Relaxed structures: Ti4AgZn

In Ti4AgZn, every Ti atom was replaced by Sc, Zr or Hf. Each began in the structure of Ti4AgZn, and the atoms and the lattice relaxed within its symmetry.

Ti4AgZn (P4/mmm), relaxed in LDA (SIESTA):
{"group": "P4/mmm", "cell": {"a": 2.929, "c": 10.935}, "sites": [["Ag", "1a", 0, 0, 0], ["Ti", "2g", 0, 0, 0.343], ["Ti", "2h", 0.5, 0.5, 0.1778], ["Zn", "1d", 0.5, 0.5, 0.5]]}

Sc4AgZn (P4/mmm), relaxed in LDA (SIESTA):
{"group": "P4/mmm", "cell": {"a": 3.216, "c": 11.358}, "sites": [["Ag", "1a", 0, 0, 0], ["Sc", "2g", 0, 0, 0.3553], ["Sc", "2h", 0.5, 0.5, 0.1571], ["Zn", "1d", 0.5, 0.5, 0.5]]}

Zr4AgZn (P4/mmm), relaxed in PBEsol (our DFT code):
{"group": "P4/mmm", "cell": {"a": 3.235, "c": 11.513}, "sites": [["Ag", "1a", 0, 0, 0], ["Zn", "1d", 0.5, 0.5, 0.5], ["Zr", "2g", 0, 0, 0.3494], ["Zr", "2h", 0.5, 0.5, 0.1676]]}

Zr4AgZn (P4/mmm), relaxed in LDA (SIESTA):
{"group": "P4/mmm", "cell": {"a": 3.196, "c": 11.447}, "sites": [["Ag", "1a", 0, 0, 0], ["Zn", "1d", 0.5, 0.5, 0.5], ["Zr", "2g", 0, 0, 0.3502], ["Zr", "2h", 0.5, 0.5, 0.1674]]}

Hf4AgZn (P4/mmm), relaxed in PBEsol (our DFT code):
{"group": "P4/mmm", "cell": {"a": 3.189, "c": 11.483}, "sites": [["Ag", "1a", 0, 0, 0], ["Hf", "2g", 0, 0, 0.3463], ["Hf", "2h", 0.5, 0.5, 0.1691], ["Zn", "1d", 0.5, 0.5, 0.5]]}

Hf4AgZn (P4/mmm), relaxed in LDA (SIESTA):
{"group": "P4/mmm", "cell": {"a": 3.143, "c": 11.324}, "sites": [["Ag", "1a", 0, 0, 0], ["Hf", "2g", 0, 0, 0.3467], ["Hf", "2h", 0.5, 0.5, 0.1693], ["Zn", "1d", 0.5, 0.5, 0.5]]}

Zr4AgZn (P4/mmm), held on the lattice of Ti4AgZn, relaxed in r2SCAN (our DFT code):
{"group": "P4/mmm", "cell": {"a": 2.982, "c": 11.184}, "sites": [["Ag", "1a", 0, 0, 0], ["Zn", "1d", 0.5, 0.5, 0.5], ["Zr", "2g", 0, 0, 0.3516], ["Zr", "2h", 0.5, 0.5, 0.1675]]}

Zr4AgZn (P4/mmm), held on the lattice of Ti4AgZn, relaxed in PBEsol (our DFT code):
{"group": "P4/mmm", "cell": {"a": 2.947, "c": 11.157}, "sites": [["Ag", "1a", 0, 0, 0], ["Zn", "1d", 0.5, 0.5, 0.5], ["Zr", "2g", 0, 0, 0.3515], ["Zr", "2h", 0.5, 0.5, 0.1672]]}

Zr4AgZn (P4/mmm), held on the lattice of Ti4AgZn, relaxed in LDA (SIESTA):
{"group": "P4/mmm", "cell": {"a": 2.929, "c": 10.934}, "sites": [["Ag", "1a", 0, 0, 0], ["Zn", "1d", 0.5, 0.5, 0.5], ["Zr", "2g", 0, 0, 0.3522], ["Zr", "2h", 0.5, 0.5, 0.1677]]}
